Relaxed structures: LiScIrSb

In LiScIrSb, every Sb atom was replaced by P or As. Each began in the structure of LiScIrSb, and the atoms and the lattice relaxed within its symmetry.

LiScIrSb (F-43m), relaxed in WC (GPAW):
{"group": "F-43m", "cell": {"a": 6.388}, "sites": [["Ir", "4b", 0, 0, 0.5], ["Li", "4a", 0, 0, 0], ["Sb", "4d", 0.25, 0.25, 0.75], ["Sc", "4c", 0.25, 0.25, 0.25]]}

LiScIrSb (F-43m), relaxed in vdW-DF3-opt1 (Quantum ESPRESSO):
{"group": "F-43m", "cell": {"a": 6.4}, "sites": [["Ir", "4b", 0, 0, 0.5], ["Li", "4a", 0, 0, 0], ["Sb", "4d", 0.25, 0.25, 0.75], ["Sc", "4c", 0.25, 0.25, 0.25]]}

LiScIrSb (F-43m), relaxed in MS2 (VASP):
{"group": "F-43m", "cell": {"a": 6.389}, "sites": [["Ir", "4b", 0, 0, 0.5], ["Li", "4a", 0, 0, 0], ["Sb", "4d", 0.25, 0.25, 0.75], ["Sc", "4c", 0.25, 0.25, 0.25]]}

LiScIrP (F-43m), relaxed in PBEsol (Quantum ESPRESSO):
{"group": "F-43m", "cell": {"a": 6.028}, "sites": [["Ir", "4b", 0, 0, 0.5], ["Li", "4a", 0, 0, 0], ["P", "4d", 0.25, 0.25, 0.75], ["Sc", "4c", 0.25, 0.25, 0.25]]}

LiScIrP (F-43m), relaxed in WC (GPAW):
{"group": "F-43m", "cell": {"a": 6.049}, "sites": [["Ir", "4b", 0, 0, 0.5], ["Li", "4a", 0, 0, 0], ["P", "4d", 0.25, 0.25, 0.75], ["Sc", "4c", 0.25, 0.25, 0.25]]}

LiScIrP (F-43m), relaxed in vdW-DF3-opt1 (Quantum ESPRESSO):
{"group": "F-43m", "cell": {"a": 6.057}, "sites": [["Ir", "4b", 0, 0, 0.5], ["Li", "4a", 0, 0, 0], ["P", "4d", 0.25, 0.25, 0.75], ["Sc", "4c", 0.25, 0.25, 0.25]]}

LiScIrP (F-43m), relaxed in MS2 (VASP):
{"group": "F-43m", "cell": {"a": 6.057}, "sites": [["Ir", "4b", 0, 0, 0.5], ["Li", "4a", 0, 0, 0], ["P", "4d", 0.25, 0.25, 0.75], ["Sc", "4c", 0.25, 0.25, 0.25]]}

LiScIrAs (F-43m), relaxed in PBEsol (Quantum ESPRESSO):
{"group": "F-43m", "cell": {"a": 6.167}, "sites": [["As", "4d", 0.25, 0.25, 0.75], ["Ir", "4b", 0, 0, 0.5], ["Li", "4a", 0, 0, 0], ["Sc", "4c", 0.25, 0.25, 0.25]]}

LiScIrAs (F-43m), relaxed in WC (GPAW):
{"group": "F-43m", "cell": {"a": 6.185}, "sites": [["As", "4d", 0.25, 0.25, 0.75], ["Ir", "4b", 0, 0, 0.5], ["Li", "4a", 0, 0, 0], ["Sc", "4c", 0.25, 0.25, 0.25]]}

LiScIrAs (F-43m), relaxed in vdW-DF3-opt1 (Quantum ESPRESSO):
{"group": "F-43m", "cell": {"a": 6.185}, "sites": [["As", "4d", 0.25, 0.25, 0.75], ["Ir", "4b", 0, 0, 0.5], ["Li", "4a", 0, 0, 0], ["Sc", "4c", 0.25, 0.25, 0.25]]}

LiScIrAs (F-43m), relaxed in MS2 (VASP):
{"group": "F-43m", "cell": {"a": 6.182}, "sites": [["As", "4d", 0.25, 0.25, 0.75], ["Ir", "4b", 0, 0, 0.5], ["Li", "4a", 0, 0, 0], ["Sc", "4c", 0.25, 0.25, 0.25]]}

LiScIrAs (F-43m), held on the lattice of LiScIrSb, relaxed in r2SCAN (VASP):
{"group": "F-43m", "cell": {"a": 6.421}, "sites": [["As", "4d", 0.25, 0.25, 0.75], ["Ir", "4b", 0, 0, 0.5], ["Li", "4a", 0, 0, 0], ["Sc", "4c", 0.25, 0.25, 0.25]]}

LiScIrAs (F-43m), held on the lattice of LiScIrSb, relaxed in PBEsol (Quantum ESPRESSO):
{"group": "F-43m", "cell": {"a": 6.376}, "sites": [["As", "4d", 0.25, 0.25, 0.75], ["Ir", "4b", 0, 0, 0.5], ["Li", "4a", 0, 0, 0], ["Sc", "4c", 0.25, 0.25, 0.25]]}

LiScIrAs (F-43m), held on the lattice of LiScIrSb, relaxed in WC (GPAW):
{"group": "F-43m", "cell": {"a": 6.388}, "sites": [["As", "4d", 0.25, 0.25, 0.75], ["Ir", "4b", 0, 0, 0.5], ["Li", "4a", 0, 0, 0], ["Sc", "4c", 0.25, 0.25, 0.25]]}

LiScIrAs (F-43m), held on the lattice of LiScIrSb, relaxed in vdW-DF3-opt1 (Quantum ESPRESSO):
{"group": "F-43m", "cell": {"a": 6.4}, "sites": [["As", "4d", 0.25, 0.25, 0.75], ["Ir", "4b", 0, 0, 0.5], ["Li", "4a", 0, 0, 0], ["Sc", "4c", 0.25, 0.25, 0.25]]}

LiScIrAs (F-43m), held on the lattice of LiScIrSb, relaxed in MS2 (VASP):
{"group": "F-43m", "cell": {"a": 6.388}, "sites": [["As", "4d", 0.25, 0.25, 0.75], ["Ir", "4b", 0, 0, 0.5], ["Li", "4a", 0, 0, 0], ["Sc", "4c", 0.25, 0.25, 0.25]]}
